Relaxed structures: In3AlN2As2

In In3AlN2As2, every As atom was replaced by P or Sb. Each began in the structure of In3AlN2As2, and the atoms and the lattice relaxed within its symmetry.

In3AlN2As2 (Cm), relaxed in r2SCAN (VASP):
{"group": "Cm", "cell": {"a": 14.341, "b": 3.675, "c": 6.718, "beta": 116.98}, "sites": [["Al", "2a", 0.0243, 0, 0.3069], ["As", "2a", 0.0495, 0, 0.6957], ["As", "2a", 0.3358, 0.5, 0.1732], ["In", "2a", 0.2449, 0.5, 0.4365], ["In", "2a", 0.2462, 0, 0.892], ["In", "2a", 0.4751, 0, 0.8524], ["N", "2a", 0.0632, 0.5, 0.2428], ["N", "2a", 0.3011, 0, 0.6405]]}

In3AlN2As2 (Cm), relaxed in PBEsol (VASP):
{"group": "Cm", "cell": {"a": 14.336, "b": 3.638, "c": 6.72, "beta": 117.06}, "sites": [["Al", "2a", 0.0261, 0, 0.304], ["As", "2a", 0.0478, 0, 0.6918], ["As", "2a", 0.3371, 0.5, 0.1766], ["In", "2a", 0.2445, 0, 0.8916], ["In", "2a", 0.2453, 0.5, 0.4377], ["In", "2a", 0.4738, 0, 0.854], ["N", "2a", 0.0646, 0.5, 0.2417], ["N", "2a", 0.3006, 0, 0.6425]]}

In3AlN2P2 (Cm), relaxed in r2SCAN (VASP):
{"group": "Cm", "cell": {"a": 13.982, "b": 3.675, "c": 6.534, "beta": 116.98}, "sites": [["Al", "2a", 0.0203, 0, 0.3144], ["In", "2a", 0.2453, 0.5, 0.4303], ["In", "2a", 0.2476, 0, 0.8984], ["In", "2a", 0.4793, 0, 0.8476], ["N", "2a", 0.061, 0.5, 0.244], ["N", "2a", 0.3017, 0, 0.6372], ["P", "2a", 0.0514, 0, 0.7023], ["P", "2a", 0.3335, 0.5, 0.1659]]}

In3AlN2P2 (Cm), relaxed in PBEsol (VASP):
{"group": "Cm", "cell": {"a": 13.971, "b": 3.647, "c": 6.529, "beta": 117.12}, "sites": [["Al", "2a", 0.0217, 0, 0.3118], ["In", "2a", 0.2454, 0.5, 0.4312], ["In", "2a", 0.2466, 0, 0.8986], ["In", "2a", 0.4784, 0, 0.848], ["N", "2a", 0.0618, 0.5, 0.2424], ["N", "2a", 0.3013, 0, 0.639], ["P", "2a", 0.0505, 0, 0.6994], ["P", "2a", 0.3343, 0.5, 0.1694]]}

In3AlN2Sb2 (Cm), unstable to distortion according to a learned potential, relaxed in PBEsol (VASP):
{"group": "Cm", "cell": {"a": 15.47, "b": 3.303, "c": 7.514, "beta": 114.3}, "sites": [["Al", "2a", 0.0451, 0, 0.2746], ["In", "2a", 0.227, 0, 0.8563], ["In", "2a", 0.2499, 0.5, 0.4574], ["In", "2a", 0.4461, 0, 0.8671], ["N", "2a", 0.0983, 0.5, 0.2878], ["N", "2a", 0.2953, 0, 0.6565], ["Sb", "2a", 0.0315, 0, 0.6444], ["Sb", "2a", 0.3469, 0.5, 0.1959]]}

In3AlN2P2 (Cm), held on the lattice of In3AlN2As2, relaxed in r2SCAN (VASP):
{"group": "Cm", "cell": {"a": 14.34, "b": 3.675, "c": 6.717, "beta": 116.98}, "sites": [["Al", "2a", 0.0174, 0, 0.312], ["In", "2a", 0.2448, 0.5, 0.4328], ["In", "2a", 0.2488, 0, 0.8972], ["In", "2a", 0.4803, 0, 0.8455], ["N", "2a", 0.0593, 0.5, 0.2412], ["N", "2a", 0.3035, 0, 0.6424], ["P", "2a", 0.0539, 0, 0.7004], ["P", "2a", 0.3318, 0.5, 0.1685]]}

In3AlN2P2 (Cm), held on the lattice of In3AlN2As2, relaxed in PBEsol (VASP):
{"group": "Cm", "cell": {"a": 14.336, "b": 3.638, "c": 6.72, "beta": 117.06}, "sites": [["Al", "2a", 0.0184, 0, 0.3093], ["In", "2a", 0.2447, 0.5, 0.4338], ["In", "2a", 0.248, 0, 0.8969], ["In", "2a", 0.4796, 0, 0.8465], ["N", "2a", 0.0601, 0.5, 0.2394], ["N", "2a", 0.3035, 0, 0.6445], ["P", "2a", 0.0534, 0, 0.6977], ["P", "2a", 0.3324, 0.5, 0.172]]}
